Crystal record: CsReSe4 (I41/amd)

CsReSe4 was derived from CsReO4 (I41/amd) by replacing O by Se.

Structure relaxed by PBE in the program VASP. Also run on that structure: the hybrid HSE06 (VASP) and r2SCAN (GPAW). Relaxed separately: the machine-learned potential MACE-MPA-0+D3(BJ).

Computing times, on virtual CPUs of a shared server
Method | k-points | One run
PBE (VASP) | 4×4×4 | not given
r2SCAN (GPAW) | 4×4×4 | 36 min on 8 CPUs
HSE06 (VASP) | 2×2×2 | not given
MACE-MPA-0+D3(BJ) | n/a | under 1 s on 1 CPU
One run is the wall time to compute the 12-atom cell from scratch, at fixed geometry with those k-points, plus any analysis of its bands, orbitals and charges, which differs between methods.

A machine-learned potential finds that this structure, once disturbed, distorts and gains at least 36 meV per atom. Spin-orbit coupling is left out of the properties listed below, though the crystal holds Re. In PBE, the valence edge lies off the points of symmetry and was only roughly located, which at times puts the hole mass 10% or more off.

Tetragonal, I41/amd (No. 141, origin choice 1), with a = 7.027 Å, c = 19.864 Å
Se 16h (0.235, 0, 0.1829)
Cs 4a (0, 0, 0)
Re 4b (0, 0, 1/2)

Re has 4 Se at 2.29 Å.

At 0 K, PBE finds it unstable, with imaginary vibration at the zone centre (down to 25i cm⁻¹).

Property | Method and value
Band gap (eV) | PBE gives 0.57, HSE06 gives 1.08, r2SCAN gives 0.71
Formation energy (eV/atom) | PBE gives −0.426, MACE-MPA-0+D3(BJ) gives −0.369
Volume per atom (Å³) | PBE gives 40.87, MACE-MPA-0+D3(BJ) gives 34.66
Harmonic-mean electron mass (m_e) | PBE gives 0.747
Harmonic-mean hole mass (m_e) | PBE gives 0.72
Highest TO phonon at Γ (cm⁻¹) | PBE gives 326, MACE-MPA-0+D3(BJ) gives 285

In PBE the gap is indirect; the valence edge is mainly Se p; the conduction edge is mainly Re d and Se p.